Computed properties of Ta3VC2Si2 (Pm)

The starting structure is that of TaC (Fm-3m), with 1/2 of the C replaced by Si and 1/4 of the Ta replaced by V in one ordered arrangement.

How was it computed?
r2SCAN: meta-GGA DFT, gave the structure
HSE06: hybrid DFT, relaxed for itself

Computing times, on virtual CPUs of a shared AMD EPYC server
Method | k-points | One run
r2SCAN | 6×11×7 | 2 min on 1 CPU
r2SCAN+D3(BJ) | 6×11×7 | 74 s on 1 CPU
HSE06 | 5×9×6 | 83 s on 4 CPUs
HSEsol+SOC | 5×9×6 | 3.2 min on 16 CPUs
One run is the wall time to compute the 8-atom cell from scratch, at fixed geometry with those k-points, plus any analysis of its bands, orbitals and charges, which differs between methods.

The formation energy's elemental references include diamond-cubic C. The resistivity is only the part that phonons cause in a perfect, ordered crystal, by the Boltzmann equation with harmonic phonons and no thermal expansion. In tests, half of 74 compounds measured 1.1 to 2 times r2SCAN's value, or 1.2 to 2.1 times PBEsol's, in part from their defects. A quarter measured more, carbides often several times as much, and a few about a third less than was computed. Spin-orbit coupling is left out, and can matter with Ta: in tests with Ta, W, Re, Ir and Pt, leaving it out put the resistivity 4 to 36% low. The mean over directions is the inverse of the mean conductivity, and is near a polycrystal's value. HSE06 tends to make a metal's bands too wide and its moments too large, so a GGA is often nearer to measurement.

Where are the atoms?
Monoclinic, Pm (No. 6), with a = 5.375 Å, b = 3.146 Å, c = 6.445 Å, β = 104.3°
C 1b (0.735, 1/2, 0.733), 1a (0.260, 0, 0.749)
Si 1a (0.833, 0, 0.274), 1b (0.174, 1/2, 0.248)
V 1b (0.042, 1/2, 0.586)
Ta 1a (0.962, 0, 0.920), 1b (0.474, 1/2, 0.952), 1a (0.520, 0, 0.539)

What is known of its stability?
At 0 K, r2SCAN finds no imaginary vibration in a supercell of 128 atoms.

What does the calculation predict?
Property | r2SCAN | HSE06
Formation energy (eV/atom) | −0.491 | −0.527
Volume per atom (Å³) | 13.20 | 13.10
Resistivity from phonons at 300 K (mean over directions), in μΩ cm | 34.7 | n/a

It has no band gap in r2SCAN, and the states at the Fermi level are mainly Ta d and V d. It has none in HSE06 or HSEsol+SOC either.